Relaxed structures: CaAg2GeSi

One point defect at a time was put into CaAg2GeSi: Si vacancy; Ge-on-Si antisite; Si-on-Ge antisite. The perfect cell has 25 atoms. Its lattice was held, and the atoms relaxed.

CaAg2GeSi (I4mm), relaxed in r2SCAN+SOC:
{"group": "I4mm", "cell": {"a": 4.281, "c": 10.732}, "sites": [["Ag", "4b", 0, 0.5, 0.2551], ["Ca", "2a", 0, 0, 0.0004], ["Ge", "2a", 0, 0, 0.6065], ["Si", "2a", 0, 0, 0.3882]]}

A neutral Si vacancy in CaAg2GeSi (I4mm), 25-atom cell, relaxed in r2SCAN:
{"group": "I4", "cell": {"a": 9.574, "c": 10.734}, "sites": [["Ag", "4b", 0, 0.5, 0.1411], ["Ag", "8c", 0.0947, 0.1974, 0.6467], ["Ag", "8c", 0.0982, 0.1959, 0.1462], ["Ca", "2a", 0, 0, 0.4014], ["Ca", "8c", 0.0996, 0.6973, 0.8973], ["Ge", "2a", 0, 0, 0.8076], ["Ge", "8c", 0.1016, 0.7001, 0.2914], ["Si", "8c", 0.1054, 0.7015, 0.5107]]}

A neutral Si vacancy in CaAg2GeSi (I4mm), 25-atom cell, relaxed in PBEsol:
{"group": "I4", "cell": {"a": 9.507, "c": 10.594}, "sites": [["Ag", "4b", 0, 0.5, 0.142], ["Ag", "8c", 0.0945, 0.197, 0.6479], ["Ag", "8c", 0.0969, 0.194, 0.1433], ["Ca", "2a", 0, 0, 0.4011], ["Ca", "8c", 0.1001, 0.696, 0.8975], ["Ge", "2a", 0, 0, 0.8111], ["Ge", "8c", 0.1016, 0.701, 0.2894], ["Si", "8c", 0.1056, 0.7016, 0.5131]]}

A neutral Si vacancy in CaAg2GeSi (I4mm), 25-atom cell, relaxed in r2SCAN+SOC:
{"group": "I4", "cell": {"a": 9.572, "c": 10.732}, "sites": [["Ag", "4b", 0, 0.5, 0.1411], ["Ag", "8c", 0.0948, 0.1975, 0.6465], ["Ag", "8c", 0.0982, 0.1961, 0.1465], ["Ca", "2a", 0, 0, 0.4013], ["Ca", "8c", 0.0996, 0.6973, 0.8973], ["Ge", "2a", 0, 0, 0.8073], ["Ge", "8c", 0.1017, 0.7, 0.2913], ["Si", "8c", 0.1053, 0.7015, 0.5109]]}

A neutral Ge-on-Si antisite in CaAg2GeSi (I4mm), 25-atom cell, relaxed in r2SCAN:
{"group": "I4", "cell": {"a": 9.574, "c": 10.734}, "sites": [["Ag", "4b", 0, 0.5, 0.1443], ["Ag", "8c", 0.1002, 0.2012, 0.6432], ["Ag", "8c", 0.1019, 0.2041, 0.1489], ["Ca", "2a", 0, 0, 0.3996], ["Ca", "8c", 0.0999, 0.7003, 0.8995], ["Ge", "2a", 0, 0, 0.0108], ["Ge", "2a", 0, 0, 0.7879], ["Ge", "8c", 0.1002, 0.6994, 0.2937], ["Si", "8c", 0.1, 0.6998, 0.5114]]}

A neutral Ge-on-Si antisite in CaAg2GeSi (I4mm), 25-atom cell, relaxed in PBEsol:
{"group": "I4", "cell": {"a": 9.507, "c": 10.594}, "sites": [["Ag", "4b", 0, 0.5, 0.1446], ["Ag", "8c", 0.1003, 0.2013, 0.6433], ["Ag", "8c", 0.1016, 0.2037, 0.1489], ["Ca", "2a", 0, 0, 0.3997], ["Ca", "8c", 0.0999, 0.7001, 0.8994], ["Ge", "2a", 0, 0, 0.0121], ["Ge", "2a", 0, 0, 0.7859], ["Ge", "8c", 0.1003, 0.6993, 0.292], ["Si", "8c", 0.1001, 0.6997, 0.513]]}

A neutral Ge-on-Si antisite in CaAg2GeSi (I4mm), 25-atom cell, relaxed in r2SCAN+SOC:
{"group": "I4", "cell": {"a": 9.572, "c": 10.732}, "sites": [["Ag", "4b", 0, 0.5, 0.1443], ["Ag", "8c", 0.1002, 0.2012, 0.6432], ["Ag", "8c", 0.1019, 0.2041, 0.1489], ["Ca", "2a", 0, 0, 0.3996], ["Ca", "8c", 0.0999, 0.7003, 0.8995], ["Ge", "2a", 0, 0, 0.0109], ["Ge", "2a", 0, 0, 0.7879], ["Ge", "8c", 0.1002, 0.6994, 0.2936], ["Si", "8c", 0.0999, 0.6998, 0.5114]]}

A neutral Si-on-Ge antisite in CaAg2GeSi (I4mm), 25-atom cell, relaxed in r2SCAN:
{"group": "I4", "cell": {"a": 9.574, "c": 10.734}, "sites": [["Ag", "4b", 0, 0.5, 0.3446], ["Ag", "8c", 0.0984, 0.1968, 0.8488], ["Ag", "8c", 0.0998, 0.1988, 0.3432], ["Ca", "2a", 0, 0, 0.6001], ["Ca", "8c", 0.1, 0.7, 0.0993], ["Ge", "8c", 0.0998, 0.7005, 0.4934], ["Si", "2a", 0, 0, 0.2056], ["Si", "2a", 0, 0, 0.9917], ["Si", "8c", 0.0999, 0.7006, 0.7121]]}

A neutral Si-on-Ge antisite in CaAg2GeSi (I4mm), 25-atom cell, relaxed in PBEsol:
{"group": "I4", "cell": {"a": 9.507, "c": 10.594}, "sites": [["Ag", "4b", 0, 0.5, 0.3448], ["Ag", "8c", 0.0985, 0.1971, 0.8488], ["Ag", "8c", 0.0997, 0.1987, 0.3433], ["Ca", "2a", 0, 0, 0.6001], ["Ca", "8c", 0.1, 0.7001, 0.0993], ["Ge", "8c", 0.0997, 0.7006, 0.4916], ["Si", "2a", 0, 0, 0.2071], ["Si", "2a", 0, 0, 0.9897], ["Si", "8c", 0.0999, 0.7006, 0.7137]]}

A neutral Si-on-Ge antisite in CaAg2GeSi (I4mm), 25-atom cell, relaxed in r2SCAN+SOC:
{"group": "I4", "cell": {"a": 9.572, "c": 10.732}, "sites": [["Ag", "4b", 0, 0.5, 0.3446], ["Ag", "8c", 0.0984, 0.1967, 0.8488], ["Ag", "8c", 0.0998, 0.1988, 0.3432], ["Ca", "2a", 0, 0, 0.6001], ["Ca", "8c", 0.1, 0.7, 0.0993], ["Ge", "8c", 0.0998, 0.7005, 0.4933], ["Si", "2a", 0, 0, 0.2057], ["Si", "2a", 0, 0, 0.9916], ["Si", "8c", 0.0999, 0.7006, 0.7121]]}
